Relaxed structures: Hf3TaSe8

Sheets with different numbers of (100) layers were taken from layered Hf3TaSe8, stacked as in the bulk. Indices refer to the conventional cell of the ordered crystal (P2/m). On the hexagonal axes of the simpler crystal in which Hf and Ta aren't told apart, (100) is of the type {0001}. Each sheet stands free in vacuum, and its atoms and in-plane lattice relaxed.

Hf3TaSe8 (P2/m), relaxed in rVV10 (our DFT code):
{"group": "P2/m", "cell": {"a": 6.22, "b": 3.72, "c": 12.91, "beta": 90.06}, "sites": [["Hf", "1b", 0, 0.5, 0], ["Hf", "2m", 0.0011, 0, 0.2526], ["Se", "2m", 0.2569, 0, 0.5787], ["Se", "2m", 0.2598, 0, 0.0849], ["Se", "2n", 0.2584, 0.5, 0.8309], ["Se", "2n", 0.2614, 0.5, 0.3391], ["Ta", "1f", 0, 0.5, 0.5]]}

Hf3TaSe8 (P2/m), relaxed in rev-vdW-DF2 (CP2K):
{"group": "P2/m", "cell": {"a": 6.19, "b": 3.67, "c": 12.726, "beta": 90.04}, "sites": [["Hf", "1b", 0, 0.5, 0], ["Hf", "2m", 0.0005, 0, 0.2532], ["Se", "2m", 0.2576, 0, 0.5788], ["Se", "2m", 0.2591, 0, 0.085], ["Se", "2n", 0.2583, 0.5, 0.831], ["Se", "2n", 0.2612, 0.5, 0.3388], ["Ta", "1f", 0, 0.5, 0.5]]}

A sheet of Hf3TaSe8 (P2/m), 1 layer, relaxed in r2SCAN+D3(BJ) (our DFT code):
12
Lattice="3.6834 0 0 0 12.7855 0 0 0 16.252" pbc="T T F"
Se 0 1.088 6.542
Se 1.842 4.331 6.541
Se 1.842 10.627 6.54
Se 0 7.39 6.561
Hf 1.842 0 8.126
Hf 0 3.226 8.129
Ta 1.842 6.393 8.126
Hf 0 9.559 8.123
Se 1.842 2.159 9.712
Se 0 5.395 9.691
Se 1.842 8.455 9.711
Se 0 11.698 9.71

A sheet of Hf3TaSe8 (P2/m), 1 layer, relaxed in rVV10 (our DFT code):
12
Lattice="3.7225 0 0 0 12.9154 0 0 0 16.252" pbc="T T F"
Se 0 1.097 6.512
Se 1.861 4.372 6.511
Se 0 7.468 6.53
Se 1.861 10.735 6.51
Hf 1.861 0 8.126
Hf 0 3.257 8.128
Ta 1.861 6.458 8.126
Hf 0 9.658 8.124
Se 1.861 2.181 9.742
Se 0 5.448 9.722
Se 1.861 8.543 9.741
Se 0 11.818 9.74

A sheet of Hf3TaSe8 (P2/m), 1 layer, relaxed in rev-vdW-DF2 (CP2K):
12
Lattice="3.6698 0 0 0 12.7256 0 0 0 16.252" pbc="T T F"
Se 0 1.082 6.522
Se 1.835 4.305 6.517
Se 0 7.362 6.532
Se 1.835 10.578 6.519
Hf 1.835 0 8.126
Hf 0 3.217 8.13
Ta 1.835 6.363 8.126
Hf 0 9.509 8.122
Se 1.835 2.148 9.733
Se 0 5.363 9.72
Se 1.835 8.42 9.735
Se 0 11.644 9.73

A sheet of Hf3TaSe8 (P2/m), 2 layers, relaxed in r2SCAN+D3(BJ) (our DFT code):
24
Lattice="3.679 0 0 0 12.7707 0 0 0 22.4728" pbc="T T F"
Se 0 1.092 6.528
Se 1.839 4.336 6.535
Se 1.839 10.611 6.534
Se 0 7.383 6.565
Hf 1.839 0.004 8.112
Hf 0 3.228 8.119
Ta 1.839 6.39 8.136
Hf 0 9.55 8.122
Se 1.839 2.157 9.699
Se 0 5.385 9.695
Se 1.839 8.449 9.714
Se 0 11.692 9.697
Se 0 1.085 12.776
Se 1.839 4.329 12.758
Se 0 7.393 12.778
Se 1.839 10.62 12.774
Ta 1.839 6.387 14.337
Hf 1.839 0.002 14.361
Hf 0 3.227 14.351
Hf 0 9.549 14.353
Se 1.839 2.166 15.939
Se 0 5.394 15.908
Se 1.839 8.441 15.937
Se 0 11.685 15.945

A sheet of Hf3TaSe8 (P2/m), 2 layers, relaxed in rVV10 (our DFT code):
24
Lattice="3.7212 0 0 0 12.9116 0 0 0 22.4728" pbc="T T F"
Se 0 1.102 6.492
Se 1.861 4.382 6.501
Se 0 7.466 6.529
Se 1.861 10.728 6.499
Hf 1.861 0.005 8.108
Hf 0 3.262 8.112
Ta 1.861 6.462 8.132
Hf 0 9.658 8.117
Se 1.861 2.181 9.724
Se 0 5.441 9.723
Se 1.861 8.546 9.741
Se 0 11.823 9.724
Se 0 1.096 12.749
Se 1.861 4.372 12.732
Se 1.861 10.737 12.749
Se 0 7.477 12.75
Ta 1.861 6.457 14.34
Hf 1.861 0.002 14.365
Hf 0 3.261 14.356
Hf 0 9.656 14.361
Se 0 5.452 15.943
Se 1.861 2.19 15.973
Se 1.861 8.536 15.972
Se 0 11.816 15.981

A sheet of Hf3TaSe8 (P2/m), 2 layers, relaxed in rev-vdW-DF2 (CP2K):
24
Lattice="3.6694 0 0 0 12.7236 0 0 0 22.4728" pbc="T T F"
Se 0 1.087 6.512
Se 1.835 4.314 6.518
Se 0 7.361 6.541
Se 1.835 10.571 6.519
Hf 1.835 0.004 8.116
Hf 0 3.221 8.125
Ta 1.835 6.366 8.142
Hf 0 9.509 8.127
Se 1.835 2.147 9.726
Se 0 5.358 9.73
Se 1.835 8.423 9.745
Se 0 11.65 9.723
Se 0 1.081 12.75
Se 1.835 4.307 12.728
Se 0 7.372 12.743
Se 1.835 10.583 12.747
Hf 0 3.221 14.346
Ta 1.835 6.364 14.331
Hf 0 9.51 14.348
Hf 1.835 0.003 14.357
Se 0 5.37 15.931
Se 1.835 2.159 15.954
Se 1.835 8.416 15.955
Se 0 11.643 15.96
